Computed properties of PtRhAl2 (Fm-3m)

This crystal was modelled from PtPdAl2 (Fm-3m) by replacing Pd by Rh.

The geometry is from r2SCAN (VASP, 450 eV cutoff) under symmetry constraints. Single-point runs followed with the hybrid HSE06 (VASP). Values from PBEsol (VASP) follow a separate relaxation.

Computing times, on virtual CPUs of a shared Intel Xeon server
Method | k-points | One run
r2SCAN (VASP) | 11×11×11 | not given
r2SCAN (GPAW) | 11×11×11 | 87 s on 2 CPUs
PBEsol (VASP) | 11×11×11 | not given
MS2 (GPAW) | 11×11×11 | 1.8 min on 2 CPUs
TM (VASP) | 11×11×11 | not given
HSE06 (VASP) | 10×10×10 | not given
RPA@r2SCAN (VASP) | n/a | not given
PBEsol+DMFT (w2dynamics) | 18×18×18 | not given
One run is the wall time to compute the 4-atom cell from scratch, at fixed geometry with those k-points, plus any analysis of its bands, orbitals and charges, which differs between methods. HSE06 (VASP) takes its exact exchange from every second k-point along each axis. The RPA's time for a cell covers about twenty starts of its program, on the primitive cell and several k-meshes, which count as one run. DMFT's k-points and times are for primitive cells, which can have fewer atoms, and one run covers its bands and all the iterations of its loop.

A machine-learned potential finds that this structure, once disturbed, distorts and gains at least 20 meV per atom. The Fermi velocity is from interpolated bands, which at times puts it 10 to 20% too low. HSE06 tends to make a metal's bands too wide and its moments too large, so a GGA is often nearer to measurement. The density of states is a broadened average over interpolated bands, and can be 20% or more from the value at the Fermi level itself.

data_PtRhAl2
_symmetry_space_group_name_H-M 'Fm-3m'
_symmetry_Int_Tables_number 225
_cell_length_a 6.043
_cell_length_b 6.043
_cell_length_c 6.043
_cell_angle_alpha 90
_cell_angle_beta 90
_cell_angle_gamma 90
loop_
_atom_site_label
_atom_site_fract_x
_atom_site_fract_y
_atom_site_fract_z
Al1 0.25 0.25 0.25
Rh1 0 0 0
Pt1 0 0 0.5

Formation energy (eV/atom): r2SCAN gives −1.063, PBEsol gives −0.995
Volume per atom (Å³): r2SCAN gives 13.79, PBEsol gives 13.72
Density of states at E_F (states/eV per atom): r2SCAN gives 0.61, HSE06 gives 0.50, PBEsol gives 0.64
Highest phonon at Γ (cm⁻¹): PBEsol gives 318
Mean Fermi velocity (10⁵ m/s): r2SCAN gives 5.1, HSE06 gives 6.6, PBEsol gives 4.9

It has no band gap in r2SCAN, and the states at the Fermi level are mainly Rh d and Pt d. It has none in HSE06 either. Dynamical mean-field theory (PBEsol+DMFT in w2dynamics; U = 4.5 eV and J = 0.67 eV on Rh d) describes the paramagnet at 600 K. Such results depend on U and J. The paramagnet is a Fermi liquid. It has a mass enhancement of 1.1 and no large unscreened d moment.

At 0 K, PBEsol finds it unstable against strain, though local-orbital PBEsol in the program SIESTA finds no imaginary vibration at the zone centre. The RPA's numerical error is about 5 meV per atom in a crystal with a clear gap and 15 in one without, or at times three times that, so it doesn't resolve smaller differences. In RPA@r2SCAN (VASP), at the r2SCAN geometry, this crystal's formation energy from the elements is −1.003 eV/atom.